Relaxed structures: LaPdGa5

One point defect at a time was put into LaPdGa5: Ga vacancy (3-fold site); Pd vacancy; C interstitial. The perfect cell has 28 atoms. Its lattice was held, and the atoms relaxed.

LaPdGa5 (P4/mmm), relaxed in r2SCAN:
{"group": "P4/mmm", "cell": {"a": 4.442, "c": 7.041}, "sites": [["Ga", "1c", 0.5, 0.5, 0], ["Ga", "4i", 0, 0.5, 0.3078], ["La", "1a", 0, 0, 0], ["Pd", "1b", 0, 0, 0.5]]}

LaPdGa5 (P4/mmm), relaxed in r2SCAN+SOC:
{"group": "P4/mmm", "cell": {"a": 4.443, "c": 7.037}, "sites": [["Ga", "1c", 0.5, 0.5, 0], ["Ga", "4i", 0, 0.5, 0.3079], ["La", "1a", 0, 0, 0], ["Pd", "1b", 0, 0, 0.5]]}

A neutral Ga vacancy (3-fold site) in LaPdGa5 (P4/mmm), 28-atom cell, relaxed in r2SCAN:
27
Lattice="0 8.8846 0 -8.8846 0 0 4.4423 4.4423 7.0411" pbc="T T T"
La 0 4.42 0.04
La -4.442 4.468 0.033
Ga -6.687 6.663 0.025
Ga -2.198 6.663 0.025
La -4.442 8.858 0.033
La 0 8.907 0.04
Ga -4.442 2.221 2.19
Ga -6.698 4.336 2.216
Ga -2.187 4.336 2.216
Ga -4.442 6.663 2.206
Ga 0 6.663 2.186
Ga -6.698 8.991 2.216
Ga -2.187 8.991 2.216
Pd -4.442 4.429 3.552
Pd 0 4.493 3.562
Pd 0 8.834 3.562
Pd -4.442 8.898 3.552
Ga 0 11.106 4.621
Ga -2.211 4.415 4.89
Ga 2.211 4.415 4.89
Ga -4.442 6.663 4.88
Ga 0 6.663 4.914
Ga -2.211 8.912 4.89
Ga 2.211 8.912 4.89
Ga -4.442 11.106 4.929
Ga -2.178 6.663 6.782
Ga 2.178 6.663 6.782

A neutral Ga vacancy (3-fold site) in LaPdGa5 (P4/mmm), 28-atom cell, relaxed in PBEsol:
27
Lattice="0 8.8016 0 -8.8016 0 0 4.4008 4.4008 6.9835" pbc="T T T"
La 0 0.021 0.023
La -4.401 4.433 0.015
La 0 4.38 0.023
Ga -6.623 6.601 0.044
Ga -2.178 6.601 0.044
La -4.401 8.769 0.015
Ga -4.401 2.2 2.137
Ga 0 6.601 2.136
Ga -6.637 4.275 2.167
Ga -2.165 4.275 2.167
Ga -4.401 6.601 2.158
Ga -6.637 8.927 2.167
Ga -2.165 8.927 2.167
Pd -4.401 4.389 3.506
Pd 0 4.458 3.518
Pd 0 8.745 3.518
Pd -4.401 8.813 3.506
Ga 0 11.002 4.6
Ga -4.401 6.601 4.847
Ga -2.191 4.377 4.855
Ga 2.191 4.377 4.855
Ga 0 6.601 4.891
Ga -2.191 8.825 4.855
Ga 2.191 8.825 4.855
Ga -4.401 11.002 4.887
Ga -2.158 6.601 6.854
Ga 2.158 6.601 6.854

A neutral Pd vacancy in LaPdGa5 (P4/mmm), 28-atom cell, relaxed in r2SCAN:
{"group": "I4/mmm", "cell": {"a": 8.885, "c": 14.082}, "sites": [["Ga", "8f", 0.25, 0.25, 0.25], ["Ga", "16n", 0, 0.2341, 0.0909], ["Ga", "16n", 0, 0.2525, 0.4043], ["La", "4d", 0, 0.5, 0.25], ["La", "4e", 0, 0, 0.2531], ["Pd", "2b", 0, 0, 0.5], ["Pd", "4c", 0, 0.5, 0]]}

A neutral Pd vacancy in LaPdGa5 (P4/mmm), 28-atom cell, relaxed in PBEsol:
{"group": "I4/mmm", "cell": {"a": 8.802, "c": 13.967}, "sites": [["Ga", "8f", 0.25, 0.25, 0.25], ["Ga", "16n", 0, 0.2351, 0.0922], ["Ga", "16n", 0, 0.2525, 0.403], ["La", "4d", 0, 0.5, 0.25], ["La", "4e", 0, 0, 0.2528], ["Pd", "2b", 0, 0, 0.5], ["Pd", "4c", 0, 0.5, 0]]}

A neutral C interstitial in LaPdGa5 (P4/mmm), 28-atom cell, relaxed in r2SCAN:
29
Lattice="0 8.8846 0 -8.8846 0 0 4.4423 4.4423 7.0411" pbc="T T T"
La -8.805 0.049 0.069
La -4.389 0.049 0.069
La -8.751 4.436 0.077
La -4.444 4.436 0.077
Ga -2.155 2.27 0.325
Ga -6.597 6.716 0.361
C -6.597 2.691 1.2
Ga -2.155 4.42 2.222
Ga -4.244 6.681 2.218
Ga -0.065 6.681 2.218
Ga -2.155 8.953 2.229
Ga -4.87 2.251 2.321
Ga 0.56 2.251 2.321
Ga -6.597 4.576 2.289
Ga -6.597 8.757 2.31
Pd -4.378 4.469 3.584
Pd 0.068 4.469 3.584
Pd -4.405 8.93 3.567
Pd 0.096 8.93 3.567
Ga -2.155 4.341 4.905
Ga -4.493 6.702 4.899
Ga 0.183 6.702 4.899
Ga -2.155 9.067 4.866
Ga -4.332 11.139 4.942
Ga 0.022 11.139 4.942
Ga 2.287 4.546 4.958
Ga 2.287 8.854 4.992
Ga -2.155 6.73 6.254
Ga 2.287 11.118 6.719

A neutral C interstitial in LaPdGa5 (P4/mmm), 28-atom cell, relaxed in PBEsol:
29
Lattice="0 8.8016 0 -8.8016 0 0 4.4008 4.4008 6.9835" pbc="T T T"
La -8.721 0.053 0.071
La -4.351 0.053 0.071
La -8.653 4.375 0.085
La -4.418 4.375 0.085
Ga -2.135 2.244 0.169
Ga -6.536 6.653 0.19
C -6.536 2.744 1.193
Ga -2.135 4.316 2.181
Ga -4.181 6.615 2.184
Ga -0.089 6.615 2.184
Ga -2.135 8.922 2.187
Ga -4.851 2.231 2.313
Ga 0.582 2.231 2.313
Ga -6.536 4.645 2.267
Ga -6.536 8.59 2.261
Pd -4.367 8.851 3.538
Pd 0.098 8.851 3.538
Pd -4.335 4.425 3.564
Pd 0.066 4.425 3.564
Ga -2.135 8.966 4.831
Ga -2.135 4.3 4.873
Ga 2.266 4.439 4.944
Ga -4.468 6.641 4.868
Ga 0.199 6.641 4.868
Ga -4.313 11.029 4.941
Ga 0.044 11.029 4.941
Ga 2.266 8.829 4.97
Ga -2.135 6.652 6.212
Ga 2.266 11.001 6.865

A neutral C interstitial in LaPdGa5 (P4/mmm), 28-atom cell, relaxed in r2SCAN+SOC:
29
Lattice="0 8.8861 0 -8.8861 0 0 4.4431 4.4431 7.0372" pbc="T T T"
La -8.807 0.048 0.069
La -4.39 0.048 0.069
La -8.751 4.436 0.076
La -4.445 4.436 0.076
Ga -2.155 2.27 0.324
Ga -6.598 6.717 0.356
C -6.598 2.7 1.2
Ga -2.155 4.417 2.222
Ga -4.245 6.681 2.217
Ga -0.066 6.681 2.217
Ga -2.155 8.957 2.228
Ga -4.875 2.251 2.321
Ga 0.564 2.251 2.321
Ga -6.598 4.583 2.289
Ga -6.598 8.749 2.308
Pd -4.379 4.47 3.583
Pd 0.068 4.47 3.583
Pd -4.407 8.932 3.564
Pd 0.097 8.932 3.564
Ga -2.155 4.341 4.902
Ga -4.491 6.703 4.896
Ga 0.181 6.703 4.896
Ga -2.155 9.07 4.862
Ga -4.334 11.14 4.939
Ga 0.024 11.14 4.939
Ga 2.288 4.55 4.955
Ga 2.288 8.854 4.99
Ga -2.155 6.731 6.251
Ga 2.288 11.119 6.721
